Orthorhombic HfCr8B12 from first principles

The starting structure is that of HfNb8B12 (Immm), with Nb replaced by Cr.

VASP relaxed the atoms and the lattice in PBE, with PBE PAW potentials (B, Cr_pv, Hf_pv), a 520 eV cutoff, Gaussian smearing of 0.1 eV and 9×9×9 k-points along the computed cell's own vectors. The spins are collinear and spin–orbit coupling is left out, so no moment has an orbital part. An atom's moment is the part within a sphere round it, so the atoms' moments needn't add up to the cell's.

Computing times, on virtual CPUs of a shared server
Method | k-points | Work | Runs | Total CPU time
PBE (VASP) | 9×9×9 | 1 cell of 21 atoms, relaxed | 5 | 42 h
A total includes any relaxation, mostly from another method's geometry, and further runs for band edges, spin states, other properties or references, whose cells and meshes can differ.

The PBE formation energy is against the pure elements, each relaxed by the same method, and has no fitted corrections. In a test on known compounds, such values lay typically 0.05 eV per atom from measured enthalpies, and over 0.18 in one case of ten. It doesn't show whether the crystal is stable against other compounds.

The crystal is orthorhombic (Immm). Its 21-atom cell in POSCAR format:
HfCr8B12
1.0
-2.9742 0 0
0 2.9996 0
1.4871 -1.4998 -19.7209
B Cr Hf
12 8 1
Direct
0.3535 0.8535 0.707
0.6902 0.1902 0.3804
0.0273 0.5273 0.0546
0.9727 0.4727 0.9454
0.3098 0.8098 0.6196
0.6465 0.1465 0.293
0.8772 0.8772 0.7544
0.2142 0.2142 0.4284
0.55 0.55 0.1001
0.45 0.45 0.8999
0.7858 0.7858 0.5716
0.1228 0.1228 0.2456
0.9341 0.9341 0.8681
0.2711 0.2711 0.5422
0.6076 0.6076 0.2152
0.3924 0.3924 0.7848
0.7289 0.7289 0.4578
0.0659 0.0659 0.1319
0.8316 0.3316 0.6632
0.1684 0.6684 0.3368
0.5 0 0

Spin moments in μB, in the same order of atoms:
PBE: 0.00 0.00 0.00 0.00 0.00 0.00 0.00 0.00 0.00 0.00 0.00 0.00 0.00 0.01 0.00 0.00 0.01 0.00 0.00 0.00 0.00

Net spin moment of the 21-atom cell: PBE gives 0.04 μB
Formation energy: PBE gives −0.477 eV/atom
Volume: PBE gives 8.38 Å³ per atom

In PBE the state given has no atom with a moment of 0.1 μB or more, and no gap or one of under 0.1 eV. Its spins started with sizes of 3 μB on Cr. The crystal was first relaxed from a start with parallel spins, and one other pattern of signs was then tried at that geometry. That ended with much the same moments as the first. An order that wasn't tried may lie lower. The relaxation kept the symmetry of the atoms and their starting spins. Any distortions of under 0.02 Å were then averaged out.